Relaxed structures: ZrPtS4

In ZrPtS4, every Zr atom was replaced by Ti, Mo, Sn or Hf. Each began in the structure of ZrPtS4, and the atoms and the lattice relaxed within its symmetry.

ZrPtS4 (C2/m), unstable to distortion according to a learned potential, relaxed in r2SCAN+rVV10:
{"group": "C2/m", "cell": {"a": 12.872, "b": 3.604, "c": 5.95, "beta": 113.65}, "sites": [["Pt", "2a", 0, 0, 0], ["S", "4i", 0.1187, 0.5, 0.966], ["S", "4i", 0.1249, 0, 0.4335], ["Zr", "2d", 0, 0.5, 0.5]]}

TiPtS4 (C2/m), unstable to distortion according to a learned potential, relaxed in r2SCAN+rVV10:
{"group": "C2/m", "cell": {"a": 12.704, "b": 3.474, "c": 5.854, "beta": 115.45}, "sites": [["Pt", "2a", 0, 0, 0], ["S", "4i", 0.1197, 0.5, 0.9555], ["S", "4i", 0.1222, 0, 0.449], ["Ti", "2d", 0, 0.5, 0.5]]}

TiPtS4 (C2/m), unstable to distortion according to a learned potential, relaxed in rVV10:
{"group": "C2/m", "cell": {"a": 12.624, "b": 3.524, "c": 5.952, "beta": 116.39}, "sites": [["Pt", "2a", 0, 0, 0], ["S", "4i", 0.1232, 0.5, 0.9573], ["S", "4i", 0.1251, 0, 0.4551], ["Ti", "2d", 0, 0.5, 0.5]]}

MoPtS4 (C2/m), unstable to distortion according to a learned potential, relaxed in rVV10:
{"group": "C2/m", "cell": {"a": 12.298, "b": 3.457, "c": 6.302, "beta": 119.61}, "sites": [["Mo", "2d", 0, 0.5, 0.5], ["Pt", "2a", 0, 0, 0], ["S", "4i", 0.1239, 0.5, 0.2941], ["S", "4i", 0.1269, 0, 0.7959]]}

SnPtS4 (C2/m), relaxed in r2SCAN+rVV10:
{"group": "C2/m", "cell": {"a": 12.92, "b": 3.6, "c": 6.23, "beta": 118.22}, "sites": [["Pt", "2a", 0, 0, 0], ["S", "4i", 0.1149, 0.5, 0.966], ["S", "4i", 0.1219, 0, 0.4325], ["Sn", "2d", 0, 0.5, 0.5]]}

SnPtS4 (C2/m), relaxed in rVV10:
{"group": "C2/m", "cell": {"a": 12.701, "b": 3.679, "c": 6.372, "beta": 119.37}, "sites": [["Pt", "2a", 0, 0, 0], ["S", "4i", 0.12, 0.5, 0.9712], ["S", "4i", 0.1266, 0, 0.4358], ["Sn", "2d", 0, 0.5, 0.5]]}

HfPtS4 (C2/m), relaxed in r2SCAN+rVV10:
{"group": "C2/m", "cell": {"a": 12.887, "b": 3.583, "c": 5.96, "beta": 114.12}, "sites": [["Hf", "2d", 0, 0.5, 0.5], ["Pt", "2a", 0, 0, 0], ["S", "4i", 0.118, 0.5, 0.963], ["S", "4i", 0.1237, 0, 0.4353]]}

HfPtS4 (C2/m), relaxed in rVV10:
{"group": "C2/m", "cell": {"a": 12.844, "b": 3.636, "c": 6.057, "beta": 115.14}, "sites": [["Hf", "2d", 0, 0.5, 0.5], ["Pt", "2a", 0, 0, 0], ["S", "4i", 0.1214, 0.5, 0.9658], ["S", "4i", 0.1264, 0, 0.4418]]}

TiPtS4 (C2/m), held on the lattice of ZrPtS4, relaxed in r2SCAN+rVV10:
{"group": "C2/m", "cell": {"a": 12.866, "b": 3.605, "c": 5.948, "beta": 113.57}, "sites": [["Pt", "2a", 0, 0, 0], ["S", "4i", 0.1122, 0.5, 0.9437], ["S", "4i", 0.1159, 0, 0.4356], ["Ti", "2d", 0, 0.5, 0.5]]}

TiPtS4 (C2/m), held on the lattice of ZrPtS4, relaxed in rVV10:
{"group": "C2/m", "cell": {"a": 12.824, "b": 3.654, "c": 6.033, "beta": 114.6}, "sites": [["Pt", "2a", 0, 0, 0], ["S", "4i", 0.1156, 0.5, 0.9463], ["S", "4i", 0.1188, 0, 0.4428], ["Ti", "2d", 0, 0.5, 0.5]]}
